Relaxed structures: IrRh6Pd

In IrRh6Pd, one Pd atom in 4 was replaced by Co, Ni or Cu. All runs used one cell of 32 atoms, in which the atoms and the lattice relaxed.

IrRh6Pd (P4/mmm), relaxed in r2SCAN:
{"group": "P4/mmm", "cell": {"a": 3.813, "c": 7.656}, "sites": [["Ir", "1c", 0.5, 0.5, 0], ["Pd", "1d", 0.5, 0.5, 0.5], ["Rh", "1a", 0, 0, 0], ["Rh", "1b", 0, 0, 0.5], ["Rh", "4i", 0, 0.5, 0.2447]]}

IrRh6Pd (P4/mmm), relaxed in PBEsol:
{"group": "P4/mmm", "cell": {"a": 3.793, "c": 7.612}, "sites": [["Ir", "1c", 0.5, 0.5, 0], ["Pd", "1d", 0.5, 0.5, 0.5], ["Rh", "1a", 0, 0, 0], ["Rh", "1b", 0, 0, 0.5], ["Rh", "4i", 0, 0.5, 0.2452]]}

IrRh6Pd (P4/mmm), relaxed in HSE06:
{"group": "P4/mmm", "cell": {"a": 3.789, "c": 7.63}, "sites": [["Ir", "1c", 0.5, 0.5, 0], ["Pd", "1d", 0.5, 0.5, 0.5], ["Rh", "1a", 0, 0, 0], ["Rh", "1b", 0, 0, 0.5], ["Rh", "4i", 0, 0.5, 0.2441]]}

IrRh6Pd (P4/mmm), relaxed in HSEsol:
{"group": "P4/mmm", "cell": {"a": 3.76, "c": 7.569}, "sites": [["Ir", "1c", 0.5, 0.5, 0], ["Pd", "1d", 0.5, 0.5, 0.5], ["Rh", "1a", 0, 0, 0], ["Rh", "1b", 0, 0, 0.5], ["Rh", "4i", 0, 0.5, 0.2446]]}

Co substituting for Pd in IrRh6Pd (P4/mmm), 1 in 4, spin-polarized, relaxed in r2SCAN:
{"group": "I4/mmm", "cell": {"a": 7.615, "c": 15.251}, "sites": [["Co", "2b", 0, 0, 0.5], ["Ir", "4d", 0, 0.5, 0.25], ["Ir", "4e", 0, 0, 0.2492], ["Pd", "2a", 0, 0, 0], ["Pd", "4c", 0, 0.5, 0], ["Rh", "8f", 0.25, 0.25, 0.25], ["Rh", "8h", 0.2465, 0.2465, 0.5], ["Rh", "16n", 0, 0.2463, 0.374], ["Rh", "16n", 0, 0.2513, 0.1273]]}

Co substituting for Pd in IrRh6Pd (P4/mmm), 1 in 4, spin-polarized, relaxed in PBEsol:
{"group": "I4/mmm", "cell": {"a": 7.571, "c": 15.167}, "sites": [["Co", "2b", 0, 0, 0.5], ["Ir", "4d", 0, 0.5, 0.25], ["Ir", "4e", 0, 0, 0.2492], ["Pd", "2a", 0, 0, 0], ["Pd", "4c", 0, 0.5, 0], ["Rh", "8f", 0.25, 0.25, 0.25], ["Rh", "8h", 0.246, 0.246, 0.5], ["Rh", "16n", 0, 0.2464, 0.3742], ["Rh", "16n", 0, 0.2509, 0.127]]}

Ni substituting for Pd in IrRh6Pd (P4/mmm), 1 in 4, relaxed in r2SCAN:
{"group": "I4/mmm", "cell": {"a": 7.605, "c": 15.264}, "sites": [["Ir", "4d", 0, 0.5, 0.25], ["Ir", "4e", 0, 0, 0.2494], ["Ni", "2b", 0, 0, 0.5], ["Pd", "2a", 0, 0, 0], ["Pd", "4c", 0, 0.5, 0], ["Rh", "8f", 0.25, 0.25, 0.25], ["Rh", "8h", 0.2457, 0.2457, 0.5], ["Rh", "16n", 0, 0.247, 0.3737], ["Rh", "16n", 0, 0.2508, 0.1274]]}

Ni substituting for Pd in IrRh6Pd (P4/mmm), 1 in 4, relaxed in PBEsol:
{"group": "I4/mmm", "cell": {"a": 7.568, "c": 15.176}, "sites": [["Ir", "4d", 0, 0.5, 0.25], ["Ir", "4e", 0, 0, 0.2496], ["Ni", "2b", 0, 0, 0.5], ["Pd", "2a", 0, 0, 0], ["Pd", "4c", 0, 0.5, 0], ["Rh", "8f", 0.25, 0.25, 0.25], ["Rh", "8h", 0.2464, 0.2464, 0.5], ["Rh", "16n", 0, 0.2472, 0.3739], ["Rh", "16n", 0, 0.2507, 0.1272]]}

Cu substituting for Pd in IrRh6Pd (P4/mmm), 1 in 4, relaxed in r2SCAN:
{"group": "I4/mmm", "cell": {"a": 7.614, "c": 15.265}, "sites": [["Cu", "2b", 0, 0, 0.5], ["Ir", "4d", 0, 0.5, 0.25], ["Ir", "4e", 0, 0, 0.2498], ["Pd", "2a", 0, 0, 0], ["Pd", "4c", 0, 0.5, 0], ["Rh", "8f", 0.25, 0.25, 0.25], ["Rh", "8h", 0.249, 0.249, 0.5], ["Rh", "16n", 0, 0.2477, 0.3736], ["Rh", "16n", 0, 0.2511, 0.1277]]}

Cu substituting for Pd in IrRh6Pd (P4/mmm), 1 in 4, relaxed in PBEsol:
{"group": "I4/mmm", "cell": {"a": 7.576, "c": 15.18}, "sites": [["Cu", "2b", 0, 0, 0.5], ["Ir", "4d", 0, 0.5, 0.25], ["Ir", "4e", 0, 0, 0.2499], ["Pd", "2a", 0, 0, 0], ["Pd", "4c", 0, 0.5, 0], ["Rh", "8f", 0.25, 0.25, 0.25], ["Rh", "8h", 0.2492, 0.2492, 0.5], ["Rh", "16n", 0, 0.248, 0.3737], ["Rh", "16n", 0, 0.251, 0.1275]]}

Cu substituting for Pd in IrRh6Pd (P4/mmm), 1 in 4, relaxed in HSE06:
{"group": "I4/mmm", "cell": {"a": 7.569, "c": 15.213}, "sites": [["Cu", "2b", 0, 0, 0.5], ["Ir", "4d", 0, 0.5, 0.25], ["Ir", "4e", 0, 0, 0.2501], ["Pd", "2a", 0, 0, 0], ["Pd", "4c", 0, 0.5, 0], ["Rh", "8f", 0.25, 0.25, 0.25], ["Rh", "8h", 0.2497, 0.2497, 0], ["Rh", "16n", 0, 0.2476, 0.3733], ["Rh", "16n", 0, 0.2514, 0.128]]}

Cu substituting for Pd in IrRh6Pd (P4/mmm), 1 in 4, relaxed in HSEsol:
{"group": "I4/mmm", "cell": {"a": 7.512, "c": 15.088}, "sites": [["Cu", "2b", 0, 0, 0.5], ["Ir", "4d", 0, 0.5, 0.25], ["Ir", "4e", 0, 0, 0.2501], ["Pd", "2a", 0, 0, 0], ["Pd", "4c", 0, 0.5, 0], ["Rh", "8f", 0.25, 0.25, 0.25], ["Rh", "8h", 0.2498, 0.2498, 0], ["Rh", "16n", 0, 0.2476, 0.3736], ["Rh", "16n", 0, 0.2513, 0.1278]]}
